Relaxed structures: Hf2Nb2CN2

In Hf2Nb2CN2, every Nb atom was replaced by Ti, V or W. Each began in the structure of Hf2Nb2CN2, and the atoms and the lattice relaxed within its symmetry.

Hf2Nb2CN2 (Imm2), relaxed in SG4 (VASP):
{"group": "Imm2", "cell": {"a": 4.405, "b": 4.485, "c": 8.895}, "sites": [["C", "2b", 0, 0.5, 0.7501], ["Hf", "2a", 0, 0, 0.7595], ["Hf", "2b", 0, 0.5, 0.001], ["N", "2a", 0, 0, 0.997], ["N", "2b", 0, 0.5, 0.2533], ["Nb", "2a", 0, 0, 0.237], ["Nb", "2b", 0, 0.5, 0.5021]]}

Hf2Nb2CN2 (Imm2), relaxed in r2SCAN+SOC (our DFT code):
{"group": "Imm2", "cell": {"a": 4.444, "b": 4.52, "c": 8.949}, "sites": [["C", "2b", 0, 0.5, 0.7508], ["Hf", "2a", 0, 0, 0.7587], ["Hf", "2b", 0, 0.5, 0.0008], ["N", "2a", 0, 0, 0.9958], ["N", "2b", 0, 0.5, 0.2533], ["Nb", "2a", 0, 0, 0.2378], ["Nb", "2b", 0, 0.5, 0.5027]]}

Hf2Nb2CN2 (Imm2), relaxed in HSE06 (our DFT code):
{"group": "Imm2", "cell": {"a": 4.43, "b": 4.513, "c": 8.916}, "sites": [["C", "2b", 0, 0.5, 0.7499], ["Hf", "2a", 0, 0, 0.7591], ["Hf", "2b", 0, 0.5, 0.0009], ["N", "2a", 0, 0, 0.9961], ["N", "2b", 0, 0.5, 0.2547], ["Nb", "2a", 0, 0, 0.2368], ["Nb", "2b", 0, 0.5, 0.5025]]}

Hf2Ti2CN2 (Imm2), relaxed in PBEsol (our DFT code):
{"group": "Imm2", "cell": {"a": 4.29, "b": 4.48, "c": 8.846}, "sites": [["C", "2b", 0, 0.5, 0.747], ["Hf", "2a", 0, 0, 0.762], ["Hf", "2b", 0, 0.5, 0.0011], ["N", "2a", 0, 0, 0.0027], ["N", "2b", 0, 0.5, 0.2537], ["Ti", "2a", 0, 0, 0.2325], ["Ti", "2b", 0, 0.5, 0.501]]}

Hf2Ti2CN2 (Imm2), relaxed in r2SCAN+SOC (our DFT code):
{"group": "Imm2", "cell": {"a": 4.302, "b": 4.522, "c": 8.9}, "sites": [["C", "2b", 0, 0.5, 0.7479], ["Hf", "2a", 0, 0, 0.7619], ["Hf", "2b", 0, 0.5, 0.0006], ["N", "2a", 0, 0, 0.0023], ["N", "2b", 0, 0.5, 0.2526], ["Ti", "2a", 0, 0, 0.233], ["Ti", "2b", 0, 0.5, 0.5017]]}

Hf2Ti2CN2 (Imm2), relaxed in HSE06 (our DFT code):
{"group": "Imm2", "cell": {"a": 4.277, "b": 4.541, "c": 8.865}, "sites": [["C", "2b", 0, 0.5, 0.7471], ["Hf", "2a", 0, 0, 0.7623], ["Hf", "2b", 0, 0.5, 0.0003], ["N", "2a", 0, 0, 0.0033], ["N", "2b", 0, 0.5, 0.2529], ["Ti", "2a", 0, 0, 0.2322], ["Ti", "2b", 0, 0.5, 0.5019]]}

Hf2V2CN2 (Imm2), relaxed in PBEsol (our DFT code):
{"group": "Imm2", "cell": {"a": 4.201, "b": 4.43, "c": 8.665}, "sites": [["C", "2b", 0, 0.5, 0.7441], ["Hf", "2a", 0, 0, 0.7612], ["Hf", "2b", 0, 0.5, 0.0014], ["N", "2a", 0, 0, 0.0023], ["N", "2b", 0, 0.5, 0.2581], ["V", "2a", 0, 0, 0.2282], ["V", "2b", 0, 0.5, 0.5046]]}

Hf2V2CN2 (Imm2), relaxed in SG4 (VASP):
{"group": "Imm2", "cell": {"a": 4.199, "b": 4.427, "c": 8.658}, "sites": [["C", "2b", 0, 0.5, 0.7442], ["Hf", "2a", 0, 0, 0.7612], ["Hf", "2b", 0, 0.5, 0.0015], ["N", "2a", 0, 0, 0.002], ["N", "2b", 0, 0.5, 0.2577], ["V", "2a", 0, 0, 0.2289], ["V", "2b", 0, 0.5, 0.5044]]}

Hf2V2CN2 (Imm2), relaxed in r2SCAN+SOC (our DFT code):
{"group": "Imm2", "cell": {"a": 4.218, "b": 4.462, "c": 8.723}, "sites": [["C", "2b", 0, 0.5, 0.7451], ["Hf", "2a", 0, 0, 0.7613], ["Hf", "2b", 0, 0.5, 0.0013], ["N", "2a", 0, 0, 0.0013], ["N", "2b", 0, 0.5, 0.2571], ["V", "2a", 0, 0, 0.2279], ["V", "2b", 0, 0.5, 0.5062]]}

Hf2V2CN2 (Imm2), relaxed in HSE06 (our DFT code):
{"group": "Imm2", "cell": {"a": 4.234, "b": 4.431, "c": 8.678}, "sites": [["C", "2b", 0, 0.5, 0.7432], ["Hf", "2a", 0, 0, 0.762], ["Hf", "2b", 0, 0.5, 0.0021], ["N", "2a", 0, 0, 0.0009], ["N", "2b", 0, 0.5, 0.2597], ["V", "2a", 0, 0, 0.2265], ["V", "2b", 0, 0.5, 0.5056]]}

Hf2V2CN2 (Imm2), relaxed in LDA (SIESTA):
{"group": "Imm2", "cell": {"a": 4.183, "b": 4.395, "c": 8.602}, "sites": [["C", "2b", 0, 0.5, 0.7441], ["Hf", "2a", 0, 0, 0.7604], ["Hf", "2b", 0, 0.5, 0.0015], ["N", "2a", 0, 0, 0.0021], ["N", "2b", 0, 0.5, 0.2583], ["V", "2a", 0, 0, 0.2296], ["V", "2b", 0, 0.5, 0.504]]}

Hf2W2CN2 (Imm2), relaxed in PBEsol (our DFT code):
{"group": "Imm2", "cell": {"a": 4.355, "b": 4.415, "c": 8.695}, "sites": [["C", "2b", 0, 0.5, 0.737], ["Hf", "2a", 0, 0, 0.7536], ["Hf", "2b", 0, 0.5, 0.9963], ["N", "2a", 0, 0, 0.0068], ["N", "2b", 0, 0.5, 0.2468], ["W", "2a", 0, 0, 0.2663], ["W", "2b", 0, 0.5, 0.4933]]}

Hf2W2CN2 (Imm2), relaxed in r2SCAN+SOC (our DFT code):
{"group": "Imm2", "cell": {"a": 4.369, "b": 4.43, "c": 8.788}, "sites": [["C", "2b", 0, 0.5, 0.7331], ["Hf", "2a", 0, 0, 0.7531], ["Hf", "2b", 0, 0.5, 0.9946], ["N", "2a", 0, 0, 0.0079], ["N", "2b", 0, 0.5, 0.2428], ["W", "2a", 0, 0, 0.2771], ["W", "2b", 0, 0.5, 0.4914]]}

Hf2W2CN2 (Imm2), relaxed in HSE06 (our DFT code):
{"group": "Imm2", "cell": {"a": 4.364, "b": 4.425, "c": 8.74}, "sites": [["C", "2b", 0, 0.5, 0.734], ["Hf", "2a", 0, 0, 0.7525], ["Hf", "2b", 0, 0.5, 0.9949], ["N", "2a", 0, 0, 0.0074], ["N", "2b", 0, 0.5, 0.2445], ["W", "2a", 0, 0, 0.2747], ["W", "2b", 0, 0.5, 0.4919]]}

Hf2V2CN2 (Imm2), held on the lattice of Hf2Nb2CN2, relaxed in r2SCAN (our DFT code):
{"group": "Imm2", "cell": {"a": 4.444, "b": 4.523, "c": 8.953}, "sites": [["C", "2b", 0, 0.5, 0.7446], ["Hf", "2a", 0, 0, 0.764], ["Hf", "2b", 0, 0.5, 0.0032], ["N", "2a", 0, 0, 0.0002], ["N", "2b", 0, 0.5, 0.2568], ["V", "2a", 0, 0, 0.2223], ["V", "2b", 0, 0.5, 0.5089]]}

Hf2V2CN2 (Imm2), held on the lattice of Hf2Nb2CN2, relaxed in PBEsol (our DFT code):
{"group": "Imm2", "cell": {"a": 4.413, "b": 4.489, "c": 8.91}, "sites": [["C", "2b", 0, 0.5, 0.7439], ["Hf", "2a", 0, 0, 0.7641], ["Hf", "2b", 0, 0.5, 0.0031], ["N", "2a", 0, 0, 0.0016], ["N", "2b", 0, 0.5, 0.2575], ["V", "2a", 0, 0, 0.2228], ["V", "2b", 0, 0.5, 0.507]]}

Hf2V2CN2 (Imm2), held on the lattice of Hf2Nb2CN2, relaxed in r2SCAN+SOC (our DFT code):
{"group": "Imm2", "cell": {"a": 4.444, "b": 4.52, "c": 8.949}, "sites": [["C", "2b", 0, 0.5, 0.7446], ["Hf", "2a", 0, 0, 0.764], ["Hf", "2b", 0, 0.5, 0.0032], ["N", "2a", 0, 0, 0.0001], ["N", "2b", 0, 0.5, 0.2568], ["V", "2a", 0, 0, 0.2223], ["V", "2b", 0, 0.5, 0.5089]]}

Hf2V2CN2 (Imm2), held on the lattice of Hf2Nb2CN2, relaxed in HSE06 (our DFT code):
{"group": "Imm2", "cell": {"a": 4.43, "b": 4.513, "c": 8.916}, "sites": [["C", "2b", 0, 0.5, 0.7425], ["Hf", "2a", 0, 0, 0.7657], ["Hf", "2b", 0, 0.5, 0.0043], ["N", "2a", 0, 0, 0.9994], ["N", "2b", 0, 0.5, 0.2589], ["V", "2a", 0, 0, 0.2215], ["V", "2b", 0, 0.5, 0.5077]]}
